Computed properties of HfPtPdAu (I-4m2)

This crystal was modelled from HfPtPdCu (I-4m2) by replacing Cu by Au.

Method
Our DFT code relaxed the cell in r2SCAN, with our DFT code's soft PAW datasets, plane waves to 500 eV, Gaussian smearing of 0.1 eV. That geometry also served for RPA@r2SCAN (VASP). A copy was also relaxed with the hybrid HSE06 (our DFT code) and PBEsol (our DFT code).

Computing times, on virtual CPUs of a shared AMD EPYC server
Method | k-points | One run
r2SCAN (our DFT code) | 12×12×12 | 72 s on 1 CPU
r2SCAN (VASP) | 12×12×12 | not given
PBEsol (our DFT code) | 12×12×12 | 45 s on 1 CPU
r2SCAN+rVV10 (our DFT code) | 12×12×12 | 49 s on 1 CPU
HSE06 (our DFT code) | 10×10×10 | 50 s on 8 CPUs
RPA@r2SCAN (VASP) | n/a | not given
One run is the wall time to compute the 4-atom cell from scratch, at fixed geometry with those k-points, plus any analysis of its bands, orbitals and charges, which differs between methods. The RPA's time for a cell covers about twenty starts of its program, on the primitive cell and several k-meshes, which count as one run.

The RPA's numerical error is about 5 meV per atom in a crystal with a clear gap and 15 in one without, or at times three times that, so it doesn't resolve smaller differences. The Fermi velocity is from interpolated bands, which at times puts it 10 to 20% too low. HSE06 tends to make a metal's bands too wide and its moments too large, so a GGA is often nearer to measurement. The density of states is a broadened average over interpolated bands, and can be 20% or more from the value at the Fermi level itself.

Properties
Formation energy (eV/atom): r2SCAN gives −0.856, HSE06 gives −0.943, PBEsol gives −0.841, RPA@r2SCAN gives −0.840
Volume per atom (Å³): r2SCAN gives 16.57, HSE06 gives 16.56, PBEsol gives 16.25
Bulk modulus (GPa): HSE06 gives 201, PBEsol gives 213
Density of states at E_F (states/eV per atom): r2SCAN gives 0.28, HSE06 gives 0.24, PBEsol gives 0.28
Shear modulus (GPa): HSE06 gives 85, PBEsol gives 87
Debye temperature from elasticity (K): HSE06 gives 293, PBEsol gives 296
Highest phonon at Γ (cm⁻¹): r2SCAN gives 166, HSE06 gives 168, PBEsol gives 170
Mean Fermi velocity (10⁵ m/s): r2SCAN gives 6.9, HSE06 gives 7.9, PBEsol gives 6.7

It has no band gap in r2SCAN. It has none in HSE06 either.

Stability
At 0 K, r2SCAN finds no imaginary vibration at the zone centre.

Structure
The crystal is tetragonal, I-4m2 (No. 119), with a = 4.058 Å, c = 8.048 Å. Its sites are Au 2b (0, 0, 1/2); Pd 2d (1/2, 0, 1/4); Hf 2a (0, 0, 0); Pt 2c (0, 1/2, 1/4).